Relaxed structures: BaAgBi

Superlattices of BaAgBi and BaAuBi were built with (0001) interfaces. Each has n planes of Ag and then n of Au, and n was varied. Each stands free: its atoms and lattice relaxed, so the two kinds of layer share one in-plane lattice. The two pure crystals are given unstrained, in the same structure.

BaAgBi (P63/mmc), relaxed in PBE (GPAW):
{"group": "P6_3/mmc", "cell": {"a": 5.017, "c": 9.433}, "sites": [["Ag", "2c", "1/3", "2/3", 0.25], ["Ba", "2a", 0, 0, 0], ["Bi", "2d", "1/3", "2/3", 0.75]]}

BaAgBi (P63/mmc), relaxed in optB88-vdW (VASP):
{"group": "P6_3/mmc", "cell": {"a": 5.009, "c": 9.214}, "sites": [["Ag", "2c", "1/3", "2/3", 0.25], ["Ba", "2a", 0, 0, 0], ["Bi", "2d", "1/3", "2/3", 0.75]]}

BaAgBi (P63/mmc), relaxed in RPBE (SIESTA):
{"group": "P6_3/mmc", "cell": {"a": 5.105, "c": 9.495}, "sites": [["Ag", "2c", "1/3", "2/3", 0.25], ["Ba", "2a", 0, 0, 0], ["Bi", "2d", "1/3", "2/3", 0.75]]}

Ba2AgAuBi2 (P-6m2), 1 + 1 superlattice, relaxed in PBE (GPAW):
{"group": "P-6m2", "cell": {"a": 4.992, "c": 9.474}, "sites": [["Ag", "1c", "1/3", "2/3", 0], ["Au", "1b", 0, 0, 0.5], ["Ba", "2i", "2/3", "1/3", 0.2511], ["Bi", "1a", 0, 0, 0], ["Bi", "1d", "1/3", "2/3", 0.5]]}

Ba2AgAuBi2 (P-6m2), 1 + 1 superlattice, relaxed in optB88-vdW (VASP):
{"group": "P-6m2", "cell": {"a": 4.988, "c": 9.244}, "sites": [["Ag", "1c", "1/3", "2/3", 0], ["Au", "1b", 0, 0, 0.5], ["Ba", "2i", "2/3", "1/3", 0.2512], ["Bi", "1a", 0, 0, 0], ["Bi", "1d", "1/3", "2/3", 0.5]]}

Ba2AgAuBi2 (P-6m2), 1 + 1 superlattice, relaxed in r2SCAN (VASP):
{"group": "P-6m2", "cell": {"a": 4.953, "c": 9.4}, "sites": [["Ag", "1c", "1/3", "2/3", 0], ["Au", "1b", 0, 0, 0.5], ["Ba", "2i", "2/3", "1/3", 0.2516], ["Bi", "1a", 0, 0, 0], ["Bi", "1d", "1/3", "2/3", 0.5]]}

Ba2AgAuBi2 (P-6m2), 1 + 1 superlattice, relaxed in RPBE (SIESTA):
{"group": "P-6m2", "cell": {"a": 5.08, "c": 9.508}, "sites": [["Ag", "1c", "1/3", "2/3", 0], ["Au", "1b", 0, 0, 0.5], ["Ba", "2i", "2/3", "1/3", 0.2514], ["Bi", "1a", 0, 0, 0], ["Bi", "1d", "1/3", "2/3", 0.5]]}

Ba2AgAuBi2 (P-3m1), 2 + 2 superlattice, relaxed in optB88-vdW (VASP):
{"group": "P-3m1", "cell": {"a": 4.992, "c": 18.429}, "sites": [["Ag", "2d", "1/3", "2/3", 0.8728], ["Au", "2d", "1/3", "2/3", 0.3772], ["Ba", "1a", 0, 0, 0], ["Ba", "1b", 0, 0, 0.5], ["Ba", "2c", 0, 0, 0.2514], ["Bi", "2d", "1/3", "2/3", 0.124], ["Bi", "2d", "1/3", "2/3", 0.6261]]}

Ba2AgAuBi2 (P-3m1), 2 + 2 superlattice, relaxed in RPBE (SIESTA):
{"group": "P-3m1", "cell": {"a": 5.083, "c": 18.965}, "sites": [["Ag", "2d", "1/3", "2/3", 0.8733], ["Au", "2d", "1/3", "2/3", 0.3771], ["Ba", "1a", 0, 0, 0], ["Ba", "1b", 0, 0, 0.5], ["Ba", "2c", 0, 0, 0.2518], ["Bi", "2d", "1/3", "2/3", 0.1246], ["Bi", "2d", "1/3", "2/3", 0.6256]]}

BaAuBi (P63/mmc), relaxed in PBE (GPAW):
{"group": "P6_3/mmc", "cell": {"a": 4.972, "c": 9.508}, "sites": [["Au", "2c", "1/3", "2/3", 0.25], ["Ba", "2a", 0, 0, 0], ["Bi", "2d", "1/3", "2/3", 0.75]]}

BaAuBi (P63/mmc), relaxed in optB88-vdW (VASP):
{"group": "P6_3/mmc", "cell": {"a": 4.971, "c": 9.268}, "sites": [["Au", "2c", "1/3", "2/3", 0.25], ["Ba", "2a", 0, 0, 0], ["Bi", "2d", "1/3", "2/3", 0.75]]}

BaAuBi (P63/mmc), relaxed in RPBE (SIESTA):
{"group": "P6_3/mmc", "cell": {"a": 5.059, "c": 9.513}, "sites": [["Au", "2c", "1/3", "2/3", 0.25], ["Ba", "2a", 0, 0, 0], ["Bi", "2d", "1/3", "2/3", 0.75]]}
